Relaxed structures: NiCu

Hydrostatic pressure was applied to NiCu. The atoms and the lattice relaxed at each pressure.

NiCu (R-3m), at 1.5 GPa, spin-polarized, relaxed in PBEsol:
{"group": "R-3m", "cell": {"a": 2.466, "c": 12.164}, "sites": [["Cu", "3a", 0, 0, 0], ["Ni", "3b", 0, 0, 0.5]]}

NiCu (R-3m), at 3 GPa, spin-polarized, relaxed in PBEsol:
{"group": "R-3m", "cell": {"a": 2.46, "c": 12.134}, "sites": [["Cu", "3a", 0, 0, 0], ["Ni", "3b", 0, 0, 0.5]]}

NiCu (R-3m), at 4.5 GPa, relaxed in PBEsol:
{"group": "R-3m", "cell": {"a": 2.455, "c": 12.106}, "sites": [["Cu", "3a", 0, 0, 0], ["Ni", "3b", 0, 0, 0.5]]}
